Relaxed structures: AlSi2O6

Biaxial strain was applied to AlSi2O6 in the (001) plane. Positive strain is tensile. Indices refer to the conventional cell of the ordered crystal (C222). The atoms and the rest of the lattice relaxed, so that the only stress is the imposed one.

AlSi2O6 (C222), relaxed in PBEsol (VASP):
{"group": "C222", "cell": {"a": 5.097, "b": 9.193, "c": 5.797}, "sites": [["Al", "2c", 0, 0.5, 0.5], ["O", "4g", 0, 0.2137, 0], ["O", "8l", 0.1893, 0.3896, 0.6772], ["Si", "4k", 0.25, 0.25, 0.8355]]}

AlSi2O6 (C222), -1% biaxial strain in the (001) plane, relaxed in PBEsol (VASP):
{"group": "C222", "cell": {"a": 5.046, "b": 9.102, "c": 5.877}, "sites": [["Al", "2c", 0, 0.5, 0.5], ["O", "4g", 0, 0.2123, 0], ["O", "8l", 0.1894, 0.39, 0.678], ["Si", "4k", 0.25, 0.25, 0.8361]]}

AlSi2O6 (C222), -2% biaxial strain in the (001) plane, relaxed in PBEsol (VASP):
{"group": "C222", "cell": {"a": 4.995, "b": 9.01, "c": 5.956}, "sites": [["Al", "2c", 0, 0.5, 0.5], ["O", "4g", 0, 0.2105, 0], ["O", "8l", 0.1892, 0.3904, 0.6788], ["Si", "4k", 0.25, 0.25, 0.8368]]}

AlSi2O6 (C222), -3% biaxial strain in the (001) plane, relaxed in PBEsol (VASP):
{"group": "C222", "cell": {"a": 4.944, "b": 8.918, "c": 6.033}, "sites": [["Al", "2c", 0, 0.5, 0.5], ["O", "4g", 0, 0.2087, 0], ["O", "8l", 0.1891, 0.3908, 0.6796], ["Si", "4k", 0.25, 0.25, 0.8376]]}

AlSi2O6 (C222), -3% biaxial strain in the (001) plane, other dimensions held, relaxed in PBEsol (VASP):
{"group": "C222", "cell": {"a": 4.944, "b": 8.918, "c": 5.797}, "sites": [["Al", "2c", 0, 0.5, 0.5], ["O", "4g", 0, 0.2098, 0], ["O", "8l", 0.1998, 0.3934, 0.6764], ["Si", "4k", 0.25, 0.25, 0.8343]]}
